Relaxed structures: CaCuO2

The amount of Mg in CaCuO2 was varied, by putting it in place of one Cu atom in cells of 32 and 16 atoms. In each cell the atoms and the lattice relaxed.

Mg substituting for Cu in CaCuO2 (P4/mmm), 12.5% Mg, relaxed in r2SCAN:
{"group": "I4/mmm", "cell": {"a": 7.696, "c": 12.645}, "sites": [["Ca", "16m", 0.2467, 0.2467, 0.1258], ["Cu", "2a", 0, 0, 0], ["Cu", "4c", 0, 0.5, 0], ["Cu", "4d", 0, 0.5, 0.25], ["Cu", "4e", 0, 0, 0.251], ["Mg", "2b", 0, 0, 0.5], ["O", "8i", 0, 0.2485, 0], ["O", "8j", 0, 0.2556, 0.5], ["O", "16n", 0, 0.2497, 0.2509]]}

Mg substituting for Cu in CaCuO2 (P4/mmm), 12.5% Mg, relaxed in PBEsol:
{"group": "I4/mmm", "cell": {"a": 7.667, "c": 12.583}, "sites": [["Ca", "16m", 0.2464, 0.2464, 0.1258], ["Cu", "2a", 0, 0, 0], ["Cu", "4c", 0, 0.5, 0], ["Cu", "4d", 0, 0.5, 0.25], ["Cu", "4e", 0, 0, 0.2511], ["Mg", "2b", 0, 0, 0.5], ["O", "8i", 0, 0.2484, 0], ["O", "8j", 0, 0.2561, 0.5], ["O", "16n", 0, 0.2497, 0.251]]}

Mg substituting for Cu in CaCuO2 (P4/mmm), 12.5% Mg, relaxed in HSE06:
{"group": "I4/mmm", "cell": {"a": 7.711, "c": 12.689}, "sites": [["Ca", "16m", 0.2466, 0.2466, 0.1261], ["Cu", "2a", 0, 0, 0], ["Cu", "4c", 0, 0.5, 0], ["Cu", "4d", 0, 0.5, 0.25], ["Cu", "4e", 0, 0, 0.2512], ["Mg", "2b", 0, 0, 0.5], ["O", "8i", 0, 0.2503, 0], ["O", "8j", 0, 0.256, 0.5], ["O", "16n", 0, 0.2499, 0.251]]}

Mg substituting for Cu in CaCuO2 (P4/mmm), 25% Mg, relaxed in r2SCAN:
{"group": "I4/mmm", "cell": {"a": 7.727, "c": 6.309}, "sites": [["Ca", "8f", 0.25, 0.25, 0.25], ["Cu", "2a", 0, 0, 0], ["Cu", "4c", 0, 0.5, 0], ["Mg", "2b", 0, 0, 0.5], ["O", "8i", 0, 0.2471, 0], ["O", "8j", 0, 0.2545, 0.5]]}

Mg substituting for Cu in CaCuO2 (P4/mmm), 25% Mg, relaxed in PBEsol:
{"group": "I4/mmm", "cell": {"a": 7.702, "c": 6.276}, "sites": [["Ca", "8f", 0.25, 0.25, 0.25], ["Cu", "2a", 0, 0, 0], ["Cu", "4c", 0, 0.5, 0], ["Mg", "2b", 0, 0, 0.5], ["O", "8i", 0, 0.2472, 0], ["O", "8j", 0, 0.2551, 0.5]]}

Mg substituting for Cu in CaCuO2 (P4/mmm), 25% Mg, relaxed in HSE06:
{"group": "I4/mmm", "cell": {"a": 7.74, "c": 6.329}, "sites": [["Ca", "8f", 0.25, 0.25, 0.25], ["Cu", "2b", 0, 0, 0.5], ["Cu", "4c", 0, 0.5, 0], ["Mg", "2a", 0, 0, 0], ["O", "8i", 0, 0.2544, 0], ["O", "8j", 0, 0.247, 0.5]]}
